Computed properties of Sn2Ge4Te3Se3 (Cm)

This crystal was derived from SnGe2Te3 (Cm; itself made from GeTe by substitution) by replacing 50% of the Te by Se in an ordered pattern.

How was it computed?
Our DFT code relaxed the cell in PBEsol, with our DFT code's soft PAW datasets, plane waves to 420 eV, Gaussian smearing of 0.02 eV. That geometry also served for the hybrid HSE03 (VASP). A copy was also relaxed with the machine-learned potential SevenNet-l3i5.

Computing times, on virtual CPUs of a shared Intel Xeon (Granite Rapids) server
Method | k-points | One run
PBEsol (our DFT code) | 4×4×4 | 4.6 min on 1 CPU
r2SCAN (our DFT code) | 4×4×4 | 2.6 min on 1 CPU
HSE03 (VASP) | 2×2×2 | not given
SevenNet-l3i5 | n/a | under 1 s on 1 CPU
One run is the wall time to compute the 12-atom cell from scratch, at fixed geometry with those k-points, plus any analysis of its bands, orbitals and charges, which differs between methods.

Spin-orbit coupling is left out of the properties listed below, though the crystal holds Te.

Where are the atoms?
The crystal is monoclinic (Cm). Its primitive cell in POSCAR format:
Sn2Ge4Te3Se3
1.0
7.122 0 0.0662
3.561 6.2794 0.0331
2.4422 0 6.9814
Ge Sn Se Te
4 2 3 3
Direct
0.3463 0.6503 0.0149
0.823 0.6867 0.5006
0.9966 0.3497 0.0149
0.5097 0.3133 0.5006
0.6444 0 0.9993
0.1935 0 0.4867
0.6013 0.6337 0.2139
0.235 0.3663 0.2139
0.441 0 0.7096
0.0919 0.6595 0.7185
0.7514 0.3405 0.7185
0.9289 0 0.2198

Sn has 3 Se at 2.79 to 3.12 and 3 Te at 3.00 to 3.16 Å; Ge has 3 Se at 2.61 to 3.27 and 3 Te at 2.81 to 3.26 Å.

What is known of its stability?
At 0 K, SevenNet-l3i5 finds no imaginary vibration at the zone centre. Its PBEsol energy of mixing from SnGe2Te3 and SnGe2Se3 in the Cm structure is +11 meV/atom.

What does the calculation predict?
Property | Method and value
Band gap (eV) | PBEsol gives 0.19, HSE03 gives 0.38
Formation energy (eV/atom) | PBEsol gives −0.213, SevenNet-l3i5 gives −0.224
Volume per atom (Å³) | PBEsol gives 25.93, SevenNet-l3i5 gives 27.99
Bulk modulus (GPa) | SevenNet-l3i5 gives 31